Relaxed structures: Rb3Cr2Cl9

One point defect at a time was put into Rb3Cr2Cl9: Cl vacancy (5-fold site); Rb vacancy (12-fold site); Cr interstitial. The perfect cell has 28 atoms. Its lattice was held, and the atoms relaxed.

Rb3Cr2Cl9 (P63/mmc), spin-polarized, relaxed in PBEsol:
{"group": "P6_3/mmc", "cell": {"a": 6.94, "c": 17.663}, "sites": [["Cl", "6h", 0.0288, 0.5144, 0.75], ["Cl", "12k", 0.1749, 0.3499, 0.5926], ["Cr", "4f", "1/3", "2/3", 0.662], ["Rb", "2b", 0, 0, 0.25], ["Rb", "4f", "1/3", "2/3", 0.0667]]}

A neutral Cl vacancy (5-fold site) in Rb3Cr2Cl9 (P63/mmc), 28-atom cell, spin-polarized, relaxed in PBEsol:
27
Lattice="6.9401 0 0 -3.47 6.0103 0 0 0 17.6625" pbc="T T T"
Rb 0 4.27 1.317
Cl 1.811 1.278 1.552
Cl 5.129 1.278 1.552
Cl 3.47 4.113 1.701
Cr 3.47 2.157 2.831
Cl 3.47 0.242 4.282
Rb 0 0.064 4.43
Cl 1.884 2.98 4.43
Cl 5.056 2.98 4.43
Cr 3.47 1.992 5.946
Cl 1.831 0.977 7.131
Cl 5.11 0.977 7.131
Cl 3.47 3.836 7.241
Rb 0 3.864 7.69
Rb 3.47 1.805 10.061
Cl -1.668 4.74 10.422
Cl 1.668 4.74 10.422
Cl 0 1.936 10.583
Cr 0 3.913 11.722
Cl 0 5.944 12.986
Rb 3.47 5.854 13.112
Cl -1.567 3.053 13.366
Cl 1.567 3.053 13.366
Cr 0 4.111 14.808
Cl -1.661 4.913 16.159
Cl 1.661 4.913 16.159
Rb 3.47 2.059 16.415

A neutral Rb vacancy (12-fold site) in Rb3Cr2Cl9 (P63/mmc), 28-atom cell, spin-polarized, relaxed in PBEsol:
{"group": "Amm2", "cell": {"a": 17.663, "b": 6.94, "c": 12.021}, "sites": [["Cl", "2a", 0, 0, 0.517], ["Cl", "2b", 0.5, 0, 0.4851], ["Cl", "4c", 0.1565, 0, 0.8229], ["Cl", "4c", 0.3423, 0, 0.1755], ["Cl", "4d", 0, 0.2245, 0.7415], ["Cl", "4e", 0.5, 0.2276, 0.2575], ["Cl", "8f", 0.1565, 0.2344, 0.5885], ["Cl", "8f", 0.3423, 0.2368, 0.4123], ["Cr", "4c", 0.0873, 0, 0.6666], ["Cr", "4c", 0.4114, 0, 0.3334], ["Rb", "2b", 0.5, 0, 0], ["Rb", "4c", 0.1722, 0, 0.3333], ["Rb", "4c", 0.3133, 0, 0.6667]]}

A neutral Cr interstitial in Rb3Cr2Cl9 (P63/mmc), 28-atom cell, spin-polarized, relaxed in PBEsol:
{"group": "P-3m1", "cell": {"a": 6.94, "c": 17.663}, "sites": [["Cl", "6i", 0.0222, 0.5111, 0.7524], ["Cl", "6i", 0.1671, 0.3343, 0.9186], ["Cl", "6i", 0.1756, 0.3512, 0.5946], ["Cr", "1a", 0, 0, 0], ["Cr", "2d", "1/3", "2/3", 0.6655], ["Cr", "2d", "1/3", "2/3", 0.8412], ["Rb", "2c", 0, 0, 0.2579], ["Rb", "2d", "1/3", "2/3", 0.0794], ["Rb", "2d", "1/3", "2/3", 0.4327]]}
